Relaxed structures from a DFT study of interstitial K in Si2ON2 (Cmc21)

They can include metastable forms and reference structures, such as a clean host or a free molecule. Learned potentials proposed many of the starting structures, and made any amorphous part.

A periodic cell (KN32O16Si32, charge -1), relaxed in HSE06:
81
Lattice="8.8846 -5.5009 0 -8.8846 -5.5009 0 0 -5.5009 -9.712" pbc="T T T"
Si -7.318 -10.178 -9.705
Si 7.293 -10.177 -9.703
O -0.01 -9.887 -9.561
O -0.012 -15.386 -9.466
O -4.444 -12.636 -9.545
O 4.422 -12.638 -9.535
N -2.498 -14.427 -8.953
N 2.472 -14.427 -8.954
N -6.928 -11.693 -8.96
N 6.904 -11.693 -8.962
N 2.458 -8.939 -8.951
N -1.973 -11.697 -8.927
N 1.949 -11.697 -8.924
N -2.48 -8.937 -8.948
Si -1.59 -11.845 -7.27
Si 1.564 -11.846 -7.267
Si -6.017 -9.08 -7.295
Si -2.869 -9.087 -7.285
Si 2.846 -9.084 -7.287
Si 5.993 -9.081 -7.293
Si -1.592 -6.337 -7.293
Si 1.57 -6.339 -7.292
O -4.445 -9.394 -7.061
O 4.421 -9.395 -7.059
O -0.012 -6.629 -7.074
O -0.014 -12.161 -7.03
N -2.506 -13.091 -6.508
N 2.483 -13.091 -6.508
N -6.909 -10.339 -6.544
N -1.977 -10.341 -6.52
N 1.952 -10.339 -6.524
N 6.888 -10.339 -6.541
N -2.489 -7.586 -6.529
N 2.467 -7.586 -6.527
Si -1.594 -10.197 -4.855
Si 1.567 -10.197 -4.859
Si -1.595 -4.71 -4.875
Si 1.578 -4.711 -4.877
Si 5.971 -7.455 -4.841
Si -5.995 -7.449 -4.84
Si -2.831 -7.42 -4.842
Si 2.806 -7.421 -4.839
O -0.008 -4.307 -4.753
O -0.013 -9.972 -4.663
O -4.423 -7.131 -4.619
O 4.398 -7.139 -4.617
N -2.007 -11.698 -4.092
N 1.978 -11.696 -4.089
N -6.407 -8.957 -4.083
N 6.388 -8.958 -4.08
N -2.482 -8.942 -4.106
N 2.452 -8.942 -4.107
N -1.893 -6.197 -4.114
N 1.873 -6.195 -4.11
O -0.008 -7.718 -2.813
Si -1.158 -6.493 -2.483
Si 1.143 -6.493 -2.478
Si -2.805 -9.023 -2.421
Si 2.78 -9.022 -2.423
Si -7.287 -6.294 -2.424
Si 7.258 -6.293 -2.427
Si -2.94 -3.648 -2.409
Si 2.915 -3.646 -2.411
K -0.012 -3.445 -2.387
O -0.015 -12.01 -2.224
O -4.387 -9.296 -2.188
O 4.361 -9.305 -2.195
N 1.971 -10.327 -1.65
N -6.463 -7.612 -1.675
N -2.369 -7.556 -1.667
N 2.355 -7.555 -1.663
N 6.434 -7.61 -1.678
N -2.061 -4.88 -1.651
N 2.037 -4.881 -1.655
N -1.997 -10.328 -1.647
Si -2.85 -7.421 -0.046
Si 2.829 -7.419 -0.042
Si -1.617 -4.719 -0.026
Si 1.595 -4.721 -0.028
Si -2.882 -1.946 -0.014
Si 2.859 -1.945 -0.013

A periodic cell (KN32O16Si32, charge -1), relaxed in DD-RSH-CAM:
81
Lattice="8.8846 -5.5009 0 -8.8846 -5.5009 0 0 -5.5009 -9.712" pbc="T T T"
Si -7.314 -10.186 -9.702
Si 7.291 -10.186 -9.701
O -4.443 -12.7 -9.566
O 4.42 -12.701 -9.562
O -0.011 -9.94 -9.579
O -0.012 -15.454 -9.499
N -2.463 -14.422 -8.939
N 2.439 -14.421 -8.94
N -6.896 -11.685 -8.947
N -2.001 -11.688 -8.917
N 1.978 -11.688 -8.917
N 6.872 -11.685 -8.947
N -2.454 -8.932 -8.935
N 2.432 -8.932 -8.936
Si -1.593 -11.833 -7.268
Si 1.568 -11.833 -7.268
Si -6.025 -9.069 -7.289
Si -2.868 -9.075 -7.282
Si 2.844 -9.075 -7.282
Si 6.001 -9.07 -7.288
Si -1.596 -6.328 -7.288
Si 1.573 -6.328 -7.288
O -0.012 -12.091 -7.068
O -4.448 -9.324 -7.093
O 4.424 -9.325 -7.091
O -0.012 -6.561 -7.109
N -2.472 -13.094 -6.495
N 2.448 -13.094 -6.495
N -6.885 -10.342 -6.528
N -2.009 -10.344 -6.51
N 1.984 -10.344 -6.511
N 6.862 -10.342 -6.526
N -2.458 -7.591 -6.516
N 2.435 -7.591 -6.515
Si -1.595 -10.2 -4.854
Si 1.57 -10.2 -4.854
Si -1.602 -4.717 -4.867
Si 1.581 -4.717 -4.868
Si -6.003 -7.457 -4.838
Si 5.98 -7.459 -4.837
Si -2.831 -7.431 -4.839
Si 2.808 -7.432 -4.839
O -0.01 -4.372 -4.752
O -0.012 -10.025 -4.693
O -4.426 -7.195 -4.657
O 4.403 -7.198 -4.656
N -2.029 -11.688 -4.08
N 2.004 -11.688 -4.08
N -6.436 -8.949 -4.069
N -2.455 -8.939 -4.094
N 2.43 -8.938 -4.094
N 6.415 -8.95 -4.068
N -1.929 -6.192 -4.102
N 1.908 -6.191 -4.101
O -0.009 -7.675 -2.862
Si -1.175 -6.508 -2.491
Si 1.155 -6.505 -2.49
Si -2.807 -9.023 -2.418
Si 2.783 -9.023 -2.419
Si -7.286 -6.29 -2.423
Si 7.26 -6.29 -2.423
Si -2.935 -3.635 -2.404
Si 2.911 -3.634 -2.405
K -0.012 -3.445 -2.388
O -0.013 -11.988 -2.257
O -4.391 -9.253 -2.227
O 4.367 -9.255 -2.227
N -6.477 -7.607 -1.665
N 6.451 -7.607 -1.665
N -2.015 -10.334 -1.64
N 1.99 -10.333 -1.641
N -2.355 -7.571 -1.649
N 2.334 -7.57 -1.649
N -2.075 -4.871 -1.642
N 2.05 -4.871 -1.643
Si -2.848 -7.428 -0.036
Si 2.825 -7.428 -0.036
Si -1.619 -4.722 -0.025
Si 1.596 -4.722 -0.025
Si -2.881 -1.953 -0.007
Si 2.858 -1.953 -0.008

A periodic cell (KN32O16Si32, charge -2, atomic moments summing to 0.3 μB), relaxed in r2SCAN:
81
Lattice="8.8846 -5.5009 0 -8.8846 -5.5009 0 0 -5.5009 -9.712" pbc="T T T"
O -0.036 -15.233 -9.681
Si -7.356 -10.197 -9.695
Si 1.551 -10.197 -9.709
O -4.521 -12.668 -9.574
O 4.458 -12.627 -9.507
O -0.041 -9.983 -9.465
N 6.987 -11.715 -9.078
N -2.559 -14.492 -9.008
N 2.479 -14.443 -8.954
N -2.052 -11.727 -8.981
N 1.981 -11.69 -8.956
N -2.498 -8.951 -9.001
N -7.028 -11.694 -8.938
N 2.402 -8.928 -8.948
Si -1.206 -6.353 -7.437
Si -1.575 -11.87 -7.33
Si 1.582 -11.814 -7.295
K -4.598 -11.625 -7.265
Si 6.002 -9.162 -7.313
Si -6.054 -9.03 -7.271
Si -2.803 -8.98 -7.311
Si 2.741 -9.003 -7.265
Si 1.017 -6.243 -7.194
O -0.003 -12.129 -7.122
O -4.416 -9.176 -7.085
O 4.367 -9.23 -7.087
N -2.457 -13.13 -6.579
N -2.031 -10.367 -6.58
N 6.945 -10.376 -6.606
N -2.33 -7.539 -6.559
N 2.457 -13.039 -6.524
N -6.869 -10.304 -6.544
N 1.928 -10.322 -6.524
N 2.227 -7.556 -6.492
O 0.168 -5.973 -5.563
Si -1.343 -4.811 -4.973
Si -1.641 -10.219 -4.901
Si 1.538 -10.199 -4.856
Si 6.014 -7.556 -4.902
Si -6.027 -7.469 -4.853
Si -2.841 -7.403 -4.929
Si 2.766 -7.439 -4.862
Si 1.393 -4.783 -4.917
O 4.407 -7.223 -4.812
O -0.057 -9.937 -4.66
O -4.438 -7.113 -4.707
O -0.004 -4.006 -4.381
N -2.027 -11.734 -4.159
N -2.541 -8.956 -4.163
N 6.379 -9.05 -4.187
N 1.954 -11.693 -4.103
N -6.399 -8.976 -4.143
N 2.414 -8.943 -4.078
N -1.985 -6.192 -4.087
N 2.114 -6.131 -3.997
Si -2.917 -9.099 -2.495
Si -1.576 -6.356 -2.462
Si 7.256 -6.36 -2.49
Si -2.869 -3.643 -2.528
Si 2.812 -3.601 -2.484
Si 2.848 -9.11 -2.425
Si -7.342 -6.339 -2.443
Si 1.599 -6.337 -2.413
O -0.045 -12.115 -2.25
O -4.486 -9.376 -2.203
O 4.43 -9.43 -2.242
O 0.008 -6.661 -2.213
N -2.022 -10.355 -1.749
N 1.962 -10.358 -1.662
N -6.482 -7.612 -1.691
N -2.496 -7.612 -1.712
N 2.485 -7.605 -1.654
N 6.368 -7.628 -1.747
N -1.976 -4.863 -1.69
N 1.935 -4.832 -1.648
Si -2.929 -7.496 -0.062
Si 7.294 -4.696 -0.079
Si -2.848 -1.94 -0.065
Si 2.879 -7.449 0
Si -1.62 -4.72 -0.03
Si 2.728 -1.926 -0.016
